Relaxed structures: MgSiN2

Biaxial strain was applied to MgSiN2 in the (001) plane. Positive strain is tensile. Indices refer to the conventional cell of the ordered crystal (I-42d). The atoms and the rest of the lattice relaxed, so that the only stress is the imposed one.

MgSiN2 (I-42d), relaxed in r2SCAN+D4 (VASP):
{"group": "I-42d", "cell": {"a": 4.578, "c": 7.986}, "sites": [["Mg", "4b", 0, 0, 0.5], ["N", "8d", 0.1884, 0.25, 0.125], ["Si", "4a", 0, 0, 0]]}

MgSiN2 (I-42d), -1.2% biaxial strain in the (001) plane, relaxed in r2SCAN (VASP):
{"group": "I-42d", "cell": {"a": 4.532, "c": 8.157}, "sites": [["Mg", "4b", 0, 0, 0.5], ["N", "8d", 0.1886, 0.25, 0.125], ["Si", "4a", 0, 0, 0]]}

MgSiN2 (I-42d), -1.2% biaxial strain in the (001) plane, relaxed in LDA (Quantum ESPRESSO):
{"group": "I-42d", "cell": {"a": 4.509, "c": 8.111}, "sites": [["Mg", "4b", 0, 0, 0.5], ["N", "8d", 0.1896, 0.25, 0.125], ["Si", "4a", 0, 0, 0]]}

MgSiN2 (I-42d), -1.2% biaxial strain in the (001) plane, relaxed in r2SCAN+D4 (VASP):
{"group": "I-42d", "cell": {"a": 4.523, "c": 8.131}, "sites": [["Mg", "4b", 0, 0, 0.5], ["N", "8d", 0.1892, 0.25, 0.125], ["Si", "4a", 0, 0, 0]]}

MgSiN2 (I-42d), -2.4% biaxial strain in the (001) plane, relaxed in r2SCAN (VASP):
{"group": "I-42d", "cell": {"a": 4.477, "c": 8.294}, "sites": [["Mg", "4b", 0, 0, 0.5], ["N", "8d", 0.1895, 0.25, 0.125], ["Si", "4a", 0, 0, 0]]}

MgSiN2 (I-42d), -2.4% biaxial strain in the (001) plane, relaxed in LDA (Quantum ESPRESSO):
{"group": "I-42d", "cell": {"a": 4.454, "c": 8.252}, "sites": [["Mg", "4b", 0, 0, 0.5], ["N", "8d", 0.1904, 0.25, 0.125], ["Si", "4a", 0, 0, 0]]}

MgSiN2 (I-42d), -2.4% biaxial strain in the (001) plane, relaxed in r2SCAN+D4 (VASP):
{"group": "I-42d", "cell": {"a": 4.468, "c": 8.269}, "sites": [["Mg", "4b", 0, 0, 0.5], ["N", "8d", 0.1901, 0.25, 0.125], ["Si", "4a", 0, 0, 0]]}

MgSiN2 (I-42d), -3.6% biaxial strain in the (001) plane, relaxed in r2SCAN (VASP):
{"group": "I-42d", "cell": {"a": 4.422, "c": 8.424}, "sites": [["Mg", "4b", 0, 0, 0.5], ["N", "8d", 0.1904, 0.25, 0.125], ["Si", "4a", 0, 0, 0]]}

MgSiN2 (I-42d), -3.6% biaxial strain in the (001) plane, relaxed in PBEsol (VASP):
{"group": "I-42d", "cell": {"a": 4.443, "c": 8.425}, "sites": [["Mg", "4b", 0, 0, 0.5], ["N", "8d", 0.1904, 0.25, 0.125], ["Si", "4a", 0, 0, 0]]}

MgSiN2 (I-42d), -3.6% biaxial strain in the (001) plane, relaxed in LDA (Quantum ESPRESSO):
{"group": "I-42d", "cell": {"a": 4.399, "c": 8.386}, "sites": [["Mg", "4b", 0, 0, 0.5], ["N", "8d", 0.1912, 0.25, 0.125], ["Si", "4a", 0, 0, 0]]}

MgSiN2 (I-42d), -3.6% biaxial strain in the (001) plane, relaxed in r2SCAN+D4 (VASP):
{"group": "I-42d", "cell": {"a": 4.413, "c": 8.401}, "sites": [["Mg", "4b", 0, 0, 0.5], ["N", "8d", 0.1909, 0.25, 0.125], ["Si", "4a", 0, 0, 0]]}

MgSiN2 (I-42d), -3.6% biaxial strain in the (001) plane, other dimensions held, relaxed in r2SCAN (VASP):
{"group": "I-42d", "cell": {"a": 4.422, "c": 8.015}, "sites": [["Mg", "4b", 0, 0, 0.5], ["N", "8d", 0.1929, 0.25, 0.125], ["Si", "4a", 0, 0, 0]]}

MgSiN2 (I-42d), -3.6% biaxial strain in the (001) plane, other dimensions held, relaxed in PBEsol (VASP):
{"group": "I-42d", "cell": {"a": 4.443, "c": 7.994}, "sites": [["Mg", "4b", 0, 0, 0.5], ["N", "8d", 0.1933, 0.25, 0.125], ["Si", "4a", 0, 0, 0]]}

MgSiN2 (I-42d), -3.6% biaxial strain in the (001) plane, other dimensions held, relaxed in LDA (Quantum ESPRESSO):
{"group": "I-42d", "cell": {"a": 4.399, "c": 7.963}, "sites": [["Mg", "4b", 0, 0, 0.5], ["N", "8d", 0.1941, 0.25, 0.125], ["Si", "4a", 0, 0, 0]]}

MgSiN2 (I-42d), -3.6% biaxial strain in the (001) plane, other dimensions held, relaxed in r2SCAN+D4 (VASP):
{"group": "I-42d", "cell": {"a": 4.413, "c": 7.986}, "sites": [["Mg", "4b", 0, 0, 0.5], ["N", "8d", 0.1935, 0.25, 0.125], ["Si", "4a", 0, 0, 0]]}
